Relaxed structures: HgPb2Br4

In HgPb2Br4, every Br atom was replaced by Cl or I. Each began in the structure of HgPb2Br4, and the atoms and the lattice relaxed within its symmetry.

HgPb2Br4 (C2/m), relaxed in vdW-DF3-opt2 (Quantum ESPRESSO):
{"group": "C2/m", "cell": {"a": 16.025, "b": 4.364, "c": 8.115, "beta": 115.16}, "sites": [["Br", "4i", 0.1336, 0.5, 0.3765], ["Br", "4i", 0.152, 0, 0.7968], ["Hg", "2a", 0, 0, 0], ["Pb", "4i", 0.2292, 0, 0.24]]}

HgPb2Br4 (C2/m), relaxed in rev-vdW-DF2 (CP2K):
{"group": "C2/m", "cell": {"a": 16.542, "b": 4.449, "c": 8.163, "beta": 114.64}, "sites": [["Br", "4i", 0.1366, 0.5, 0.3733], ["Br", "4i", 0.153, 0, 0.7982], ["Hg", "2a", 0, 0, 0], ["Pb", "4i", 0.2316, 0, 0.2414]]}

HgPb2Cl4 (C2/m), relaxed in PBEsol (our DFT code):
{"group": "C2/m", "cell": {"a": 15.993, "b": 4.307, "c": 7.679, "beta": 114.19}, "sites": [["Cl", "4i", 0.146, 0.5, 0.3827], ["Cl", "4i", 0.1676, 0, 0.8066], ["Hg", "2a", 0, 0, 0], ["Pb", "4i", 0.2267, 0, 0.2375]]}

HgPb2Cl4 (C2/m), relaxed in vdW-DF3-opt2 (Quantum ESPRESSO):
{"group": "C2/m", "cell": {"a": 15.947, "b": 4.271, "c": 7.748, "beta": 113.54}, "sites": [["Cl", "4i", 0.1438, 0.5, 0.3852], ["Cl", "4i", 0.1631, 0, 0.8054], ["Hg", "2a", 0, 0, 0], ["Pb", "4i", 0.2286, 0, 0.24]]}

HgPb2Cl4 (C2/m), relaxed in rev-vdW-DF2 (CP2K):
{"group": "C2/m", "cell": {"a": 16.373, "b": 4.36, "c": 7.813, "beta": 113.47}, "sites": [["Cl", "4i", 0.146, 0.5, 0.3784], ["Cl", "4i", 0.1629, 0, 0.8072], ["Hg", "2a", 0, 0, 0], ["Pb", "4i", 0.2325, 0, 0.2425]]}

HgPb2I4 (C2/m), relaxed in PBEsol (our DFT code):
{"group": "C2/m", "cell": {"a": 19.954, "b": 4.518, "c": 7.882, "beta": 112.42}, "sites": [["Hg", "2a", 0, 0, 0], ["I", "4i", 0.1477, 0.5, 0.3225], ["I", "4i", 0.1497, 0, 0.8173], ["Pb", "4i", 0.2487, 0, 0.2504]]}

HgPb2I4 (C2/m), relaxed in vdW-DF3-opt2 (Quantum ESPRESSO):
{"group": "C2/m", "cell": {"a": 19.566, "b": 4.534, "c": 7.991, "beta": 112.59}, "sites": [["Hg", "2a", 0, 0, 0], ["I", "4i", 0.1444, 0.5, 0.3339], ["I", "4i", 0.1468, 0, 0.8083], ["Pb", "4i", 0.2455, 0, 0.2467]]}

HgPb2I4 (C2/m), relaxed in rev-vdW-DF2 (CP2K):
{"group": "C2/m", "cell": {"a": 20.257, "b": 4.593, "c": 8.029, "beta": 112.45}, "sites": [["Hg", "2a", 0, 0, 0], ["I", "4i", 0.1472, 0.5, 0.3281], ["I", "4i", 0.1481, 0, 0.8105], ["Pb", "4i", 0.2473, 0, 0.2476]]}

HgPb2Cl4 (C2/m), held on the lattice of HgPb2Br4, relaxed in r2SCAN (our DFT code):
{"group": "C2/m", "cell": {"a": 16.533, "b": 4.453, "c": 8.156, "beta": 114.76}, "sites": [["Cl", "4i", 0.1526, 0.5, 0.3902], ["Cl", "4i", 0.176, 0, 0.8119], ["Hg", "2a", 0, 0, 0], ["Pb", "4i", 0.2315, 0, 0.2474]]}

HgPb2Cl4 (C2/m), held on the lattice of HgPb2Br4, relaxed in PBEsol (our DFT code):
{"group": "C2/m", "cell": {"a": 16.098, "b": 4.409, "c": 7.99, "beta": 115.31}, "sites": [["Cl", "4i", 0.1501, 0.5, 0.3825], ["Cl", "4i", 0.1731, 0, 0.8128], ["Hg", "2a", 0, 0, 0], ["Pb", "4i", 0.2299, 0, 0.243]]}

HgPb2Cl4 (C2/m), held on the lattice of HgPb2Br4, relaxed in vdW-DF3-opt2 (Quantum ESPRESSO):
{"group": "C2/m", "cell": {"a": 16.018, "b": 4.364, "c": 8.118, "beta": 115.18}, "sites": [["Cl", "4i", 0.1472, 0.5, 0.3835], ["Cl", "4i", 0.1672, 0, 0.8093], ["Hg", "2a", 0, 0, 0], ["Pb", "4i", 0.233, 0, 0.247]]}

HgPb2Cl4 (C2/m), held on the lattice of HgPb2Br4, relaxed in rev-vdW-DF2 (CP2K):
{"group": "C2/m", "cell": {"a": 16.537, "b": 4.447, "c": 8.165, "beta": 114.67}, "sites": [["Cl", "4i", 0.1503, 0.5, 0.3784], ["Cl", "4i", 0.1676, 0, 0.8132], ["Hg", "2a", 0, 0, 0], ["Pb", "4i", 0.2364, 0, 0.2486]]}
